Relaxed structures: Ti3B4

Films of Ti3B4 with (100) faces were cut to different thicknesses. Each has the bulk's composition, and bare surfaces. The in-plane lattice was held at the bulk's, and all atoms relaxed.

Ti3B4 (Immm), relaxed in r2SCAN (VASP):
{"group": "Immm", "cell": {"a": 3.034, "b": 3.262, "c": 13.734}, "sites": [["B", "4i", 0, 0, 0.4357], ["B", "4j", 0, 0.5, 0.1317], ["Ti", "2a", 0, 0, 0], ["Ti", "4j", 0, 0.5, 0.3147]]}

Ti3B4 (Immm), relaxed in PBEsol (VASP):
{"group": "Immm", "cell": {"a": 3.022, "b": 3.228, "c": 13.654}, "sites": [["B", "4i", 0, 0, 0.4355], ["B", "4j", 0, 0.5, 0.1322], ["Ti", "2a", 0, 0, 0], ["Ti", "4j", 0, 0.5, 0.3145]]}

The (100) surface of Ti3B4 (Immm), 4.5 Å film, relaxed in r2SCAN (VASP):
21
Lattice="13.7327 0 0 0 3.2623 0 0 0 16.0221" pbc="T T F"
Ti 2.485 0 6.456
Ti 11.248 0 6.456
Ti 6.866 1.631 6.494
B 5.05 0 6.599
B 8.683 0 6.599
B 0.86 1.631 6.569
B 12.873 1.631 6.569
Ti 0 0 8.011
B 6.012 0 8.011
B 7.721 0 8.011
B 1.863 1.631 8.011
Ti 4.295 1.631 8.011
Ti 9.437 1.631 8.011
B 11.87 1.631 8.011
B 5.05 0 9.423
B 8.683 0 9.423
B 0.86 1.631 9.453
Ti 6.866 1.631 9.528
B 12.873 1.631 9.453
Ti 2.485 0 9.566
Ti 11.248 0 9.566

The (100) surface of Ti3B4 (Immm), 4.5 Å film, relaxed in PBEsol (VASP):
21
Lattice="13.6537 0 0 0 3.2283 0 0 0 16.0221" pbc="T T F"
Ti 2.487 0 6.463
Ti 11.167 0 6.463
Ti 6.827 1.614 6.505
B 5.02 0 6.599
B 8.634 0 6.599
B 0.858 1.614 6.577
B 12.796 1.614 6.577
Ti 0 0 8.011
B 5.974 0 8.011
B 7.679 0 8.011
B 1.854 1.614 8.011
Ti 4.266 1.614 8.011
Ti 9.387 1.614 8.011
B 11.8 1.614 8.011
B 5.02 0 9.423
B 8.634 0 9.423
B 0.858 1.614 9.446
B 12.796 1.614 9.446
Ti 6.827 1.614 9.517
Ti 2.487 0 9.559
Ti 11.167 0 9.559

The (100) surface of Ti3B4 (Immm), 6.0 Å film, relaxed in r2SCAN (VASP):
28
Lattice="13.7327 0 0 0 3.2623 0 0 0 17.5332" pbc="T T F"
Ti 2.48 0 6.416
Ti 11.253 0 6.416
B 0.86 1.631 6.514
Ti 6.866 1.631 6.515
B 12.873 1.631 6.514
B 5.09 0 6.606
B 8.643 0 6.606
Ti 0 0 7.939
B 1.84 1.631 7.966
Ti 4.312 1.631 7.991
Ti 9.421 1.631 7.991
B 11.893 1.631 7.966
B 5.998 0 8.052
B 7.735 0 8.052
Ti 2.555 0 9.543
Ti 11.178 0 9.543
B 0.869 1.631 9.482
B 12.864 1.631 9.482
B 5.027 0 9.567
B 8.706 0 9.567
Ti 6.866 1.631 9.594
B 1.777 1.631 10.927
B 11.956 1.631 10.927
Ti 0 0 11.018
B 6.007 0 11.019
B 7.726 0 11.019
Ti 4.386 1.631 11.117
Ti 9.346 1.631 11.117

The (100) surface of Ti3B4 (Immm), 6.0 Å film, relaxed in PBEsol (VASP):
28
Lattice="13.6537 0 0 0 3.2283 0 0 0 17.5332" pbc="T T F"
Ti 2.482 0 6.427
Ti 11.171 0 6.427
B 0.858 1.614 6.528
Ti 6.827 1.614 6.535
B 12.796 1.614 6.528
B 5.054 0 6.613
B 8.6 0 6.613
Ti 0 0 7.95
B 1.835 1.614 7.97
Ti 4.282 1.614 7.997
Ti 9.372 1.614 7.997
B 11.819 1.614 7.97
B 5.961 0 8.053
B 7.693 0 8.053
Ti 2.545 0 9.537
Ti 11.109 0 9.537
B 0.866 1.614 9.48
B 12.788 1.614 9.48
B 4.992 0 9.563
B 8.662 0 9.563
Ti 6.827 1.614 9.583
B 1.773 1.614 10.92
B 11.88 1.614 10.92
Ti 0 0 10.998
B 5.969 0 11.005
B 7.685 0 11.005
Ti 4.345 1.614 11.106
Ti 9.309 1.614 11.106

The (100) surface of Ti3B4 (Immm), 7.6 Å film, relaxed in r2SCAN (VASP):
35
Lattice="13.7327 0 0 0 3.2623 0 0 0 19.0443" pbc="T T F"
Ti 2.466 0 6.423
Ti 11.266 0 6.423
B 0.861 1.631 6.546
Ti 6.866 1.631 6.48
B 12.871 1.631 6.546
B 5.077 0 6.565
B 8.656 0 6.565
Ti 0 0 7.963
B 5.995 0 8.008
B 7.738 0 8.008
B 1.829 1.631 7.993
Ti 4.311 1.631 7.969
Ti 9.422 1.631 7.969
B 11.904 1.631 7.993
Ti 2.547 0 9.522
B 5.046 0 9.522
B 8.687 0 9.522
Ti 11.186 0 9.522
B 0.891 1.631 9.522
Ti 6.866 1.631 9.522
B 12.842 1.631 9.522
B 5.995 0 11.036
B 7.738 0 11.036
Ti 0 0 11.082
B 1.829 1.631 11.052
Ti 4.311 1.631 11.075
Ti 9.422 1.631 11.075
B 11.904 1.631 11.052
B 5.077 0 12.479
B 8.656 0 12.479
B 0.861 1.631 12.498
B 12.871 1.631 12.498
Ti 2.466 0 12.621
Ti 11.266 0 12.621
Ti 6.866 1.631 12.564

The (100) surface of Ti3B4 (Immm), 7.6 Å film, relaxed in PBEsol (VASP):
35
Lattice="13.6537 0 0 0 3.2283 0 0 0 19.0443" pbc="T T F"
Ti 2.466 0 6.438
Ti 11.188 0 6.438
Ti 6.827 1.614 6.506
B 5.044 0 6.578
B 8.61 0 6.578
B 0.858 1.614 6.564
B 12.796 1.614 6.564
Ti 0 0 7.978
B 5.959 0 8.017
B 7.695 0 8.017
B 1.825 1.614 8
Ti 4.28 1.614 7.976
Ti 9.374 1.614 7.976
B 11.829 1.614 8
Ti 2.535 0 9.522
B 5.007 0 9.522
B 8.647 0 9.522
Ti 11.119 0 9.522
B 0.888 1.614 9.522
Ti 6.827 1.614 9.522
B 12.766 1.614 9.522
B 5.959 0 11.027
B 7.695 0 11.027
B 1.825 1.614 11.044
B 11.829 1.614 11.044
Ti 0 0 11.066
Ti 4.28 1.614 11.069
Ti 9.374 1.614 11.069
B 5.044 0 12.467
B 8.61 0 12.467
B 0.858 1.614 12.48
Ti 6.827 1.614 12.538
B 12.796 1.614 12.48
Ti 2.466 0 12.606
Ti 11.188 0 12.606
